Relaxed structures: InSe

In InSe, one Se atom in 14 (site 2 of 2) was replaced by Sn, Pt or Au. All runs used one cell of 28 atoms, in which the atoms and the lattice relaxed.

InSe (R3m), relaxed in r2SCAN+D4+SOC:
{"group": "R3m", "cell": {"a": 4.025, "c": 25.585}, "sites": [["In", "3a", 0, 0, 0.0002], ["In", "3a", 0, 0, 0.8913], ["Se", "3a", 0, 0, 0.5086], ["Se", "3a", 0, 0, 0.7163]]}

Sn substituting for Se (site 2 of 2) in InSe (R3m), 1 in 14, spin-polarized, relaxed in r2SCAN+D3(BJ):
{"group": "R3", "cell": {"a": 10.821, "c": 24.766}, "sites": [["In", "3a", 0, 0, 0.7506], ["In", "3a", 0, 0, 0.8622], ["In", "9b", 0.0481, 0.8049, 0.5238], ["In", "9b", 0.0528, 0.7951, 0.4094], ["In", "9b", 0.1374, 0.4322, 0.7476], ["In", "9b", 0.1415, 0.4294, 0.8597], ["Se", "3a", 0, 0, 0.57], ["Se", "9b", 0.0362, 0.8103, 0.0302], ["Se", "9b", 0.0451, 0.8104, 0.2436], ["Se", "9b", 0.1409, 0.4264, 0.5762], ["Se", "9b", 0.143, 0.4405, 0.3642], ["Sn", "3a", 0, 0, 0.3678]]}

Sn substituting for Se (site 2 of 2) in InSe (R3m), 1 in 14, spin-polarized, relaxed in rVV10:
{"group": "R3", "cell": {"a": 11.038, "c": 24.687}, "sites": [["In", "3a", 0, 0, 0.5644], ["In", "3a", 0, 0, 0.6784], ["In", "9b", 0.0414, 0.2353, 0.3492], ["In", "9b", 0.0466, 0.2385, 0.2349], ["In", "9b", 0.1397, 0.7151, 0.6864], ["In", "9b", 0.1403, 0.7127, 0.5689], ["Se", "3a", 0, 0, 0.8523], ["Se", "9b", 0.0399, 0.2291, 0.7318], ["Se", "9b", 0.0482, 0.241, 0.5164], ["Se", "9b", 0.143, 0.7062, 0.0668], ["Se", "9b", 0.1461, 0.7122, 0.849], ["Sn", "3a", 0, 0, 0.0799]]}

Pt substituting for Se (site 2 of 2) in InSe (R3m), 1 in 14, relaxed in r2SCAN+D3(BJ):
{"group": "R3", "cell": {"a": 10.595, "c": 24.659}, "sites": [["In", "3a", 0, 0, 0.3192], ["In", "3a", 0, 0, 0.431], ["In", "9b", 0.0395, 0.8239, 0.9827], ["In", "9b", 0.0422, 0.8101, 0.0969], ["In", "9b", 0.1432, 0.4281, 0.4309], ["In", "9b", 0.1453, 0.4275, 0.3186], ["Pt", "3a", 0, 0, 0.9196], ["Se", "3a", 0, 0, 0.1514], ["Se", "9b", 0.0473, 0.8137, 0.8174], ["Se", "9b", 0.0513, 0.8112, 0.6011], ["Se", "9b", 0.1434, 0.4249, 0.9361], ["Se", "9b", 0.1441, 0.4253, 0.1476]]}

Pt substituting for Se (site 2 of 2) in InSe (R3m), 1 in 14, relaxed in rVV10:
{"group": "R3", "cell": {"a": 10.837, "c": 24.662}, "sites": [["In", "3a", 0, 0, 0.7473], ["In", "3a", 0, 0, 0.8611], ["In", "9b", 0.0399, 0.823, 0.4099], ["In", "9b", 0.0422, 0.8094, 0.5263], ["In", "9b", 0.1429, 0.4277, 0.8604], ["In", "9b", 0.1451, 0.4273, 0.7462], ["Pt", "3a", 0, 0, 0.3463], ["Se", "3a", 0, 0, 0.5816], ["Se", "9b", 0.047, 0.8147, 0.2481], ["Se", "9b", 0.0509, 0.8116, 0.0276], ["Se", "9b", 0.1437, 0.4259, 0.3626], ["Se", "9b", 0.144, 0.4251, 0.5784]]}

Au substituting for Se (site 2 of 2) in InSe (R3m), 1 in 14, relaxed in r2SCAN+D3(BJ):
{"group": "R3", "cell": {"a": 10.63, "c": 24.724}, "sites": [["Au", "3a", 0, 0, 0.9143], ["In", "3a", 0, 0, 0.3194], ["In", "3a", 0, 0, 0.4311], ["In", "9b", 0.0406, 0.8213, 0.983], ["In", "9b", 0.0412, 0.8088, 0.0976], ["In", "9b", 0.1436, 0.4281, 0.4309], ["In", "9b", 0.1456, 0.428, 0.3187], ["Se", "3a", 0, 0, 0.1513], ["Se", "9b", 0.0474, 0.815, 0.8177], ["Se", "9b", 0.0514, 0.8118, 0.6012], ["Se", "9b", 0.1433, 0.4256, 0.9365], ["Se", "9b", 0.1436, 0.426, 0.1474]]}

Au substituting for Se (site 2 of 2) in InSe (R3m), 1 in 14, relaxed in rVV10:
{"group": "R3", "cell": {"a": 10.879, "c": 24.752}, "sites": [["Au", "3a", 0, 0, 0.0868], ["In", "3a", 0, 0, 0.5678], ["In", "3a", 0, 0, 0.6815], ["In", "9b", 0.0491, 0.2391, 0.2352], ["In", "9b", 0.0509, 0.2387, 0.3493], ["In", "9b", 0.1426, 0.7088, 0.5674], ["In", "9b", 0.1533, 0.708, 0.6845], ["Se", "3a", 0, 0, 0.846], ["Se", "9b", 0.0498, 0.2398, 0.5171], ["Se", "9b", 0.0501, 0.2401, 0.7323], ["Se", "9b", 0.1454, 0.7179, 0.0677], ["Se", "9b", 0.1493, 0.7141, 0.8475]]}

Au substituting for Se (site 2 of 2) in InSe (R3m), 1 in 14, relaxed in r2SCAN+D4+SOC:
{"group": "R3", "cell": {"a": 10.652, "c": 24.806}, "sites": [["Au", "3a", 0, 0, 0.3451], ["In", "3a", 0, 0, 0.748], ["In", "3a", 0, 0, 0.8594], ["In", "9b", 0.0411, 0.82, 0.4116], ["In", "9b", 0.0415, 0.8088, 0.5259], ["In", "9b", 0.1437, 0.4283, 0.8594], ["In", "9b", 0.1453, 0.4283, 0.7475], ["Se", "3a", 0, 0, 0.5791], ["Se", "9b", 0.0474, 0.8146, 0.2458], ["Se", "9b", 0.0508, 0.8119, 0.0301], ["Se", "9b", 0.143, 0.4261, 0.3653], ["Se", "9b", 0.1437, 0.426, 0.5754]]}
